Crystal record: Y4AlGaSn4 (Pmmn)

This crystal was built from Y2GaGe2 (Immm) by replacing Ge by Sn, then making a 2 + 2 superlattice of Ga and Al (100) planes (on the ordered crystal's own axes).

The geometry is from r2SCAN (our DFT code, 500 eV cutoff) under symmetry constraints. Single-point runs followed with the hybrid HSE06 (our DFT code). Values from PBEsol (our DFT code) follow a separate relaxation.

Computing times, on virtual CPUs of a shared AMD EPYC server
Method | k-points | One run
r2SCAN (our DFT code) | 5×4×4 | 4.1 min on 2 CPUs
r2SCAN (VASP) | 5×4×4 | not given
PBEsol (our DFT code) | 5×4×4 | 2.8 min on 2 CPUs
r2SCAN+D3(BJ) (our DFT code) | 5×4×4 | 1.7 min on 2 CPUs
HSE06 (our DFT code) | 5×4×4 | 6.5 min on 12 CPUs
HISS (our DFT code) | 5×4×4 | 6.4 min on 12 CPUs
One run is the wall time to compute the 20-atom cell from scratch, at fixed geometry with those k-points, plus any analysis of its bands, orbitals and charges, which differs between methods.

HSE06 tends to make a metal's bands too wide and its moments too large, so a GGA is often nearer to measurement. The density of states is a broadened average over interpolated bands, and can be 20% or more from the value at the Fermi level itself.

The crystal is orthorhombic (Pmmn). Its primitive cell in POSCAR format:
Y4AlGaSn4
1.0
-6.7658 0 -0.0004
0.0005 0 -8.4073
0 -8.9652 0
Al Ga Sn Y
2 2 8 8
Direct
0.5 0.9995 0.5
0 0.7505 0
0.5 0.5005 0.5
0 0.2495 0
0.7149 0.9989 0
0.7163 0.5011 0
0.2163 0.2489 0.5
0.2149 0.7511 0.5
0.7851 0.7511 0.5
0.7837 0.2489 0.5
0.2851 0.9989 0
0.2837 0.5011 0
0 0.0018 0.7217
0 0.4983 0.7207
0.5 0.2517 0.2207
0.5 0.7482 0.2217
0 0.0018 0.2783
0 0.4983 0.2793
0.5 0.2517 0.7793
0.5 0.7482 0.7783

Formation energy (eV/atom): r2SCAN gives −0.671, PBEsol gives −0.664
Volume per atom (Å³): r2SCAN gives 25.50, PBEsol gives 24.71
Density of states within 0.4 eV of E_F (states/eV per atom): r2SCAN gives 0.45, HSE06 gives 0.39, PBEsol gives 0.50

It has no band gap in r2SCAN. It has none in HSE06 or HISS either.

At 0 K, the machine-learned potential PET-OMat-S finds no imaginary vibration in a supercell of 40 atoms.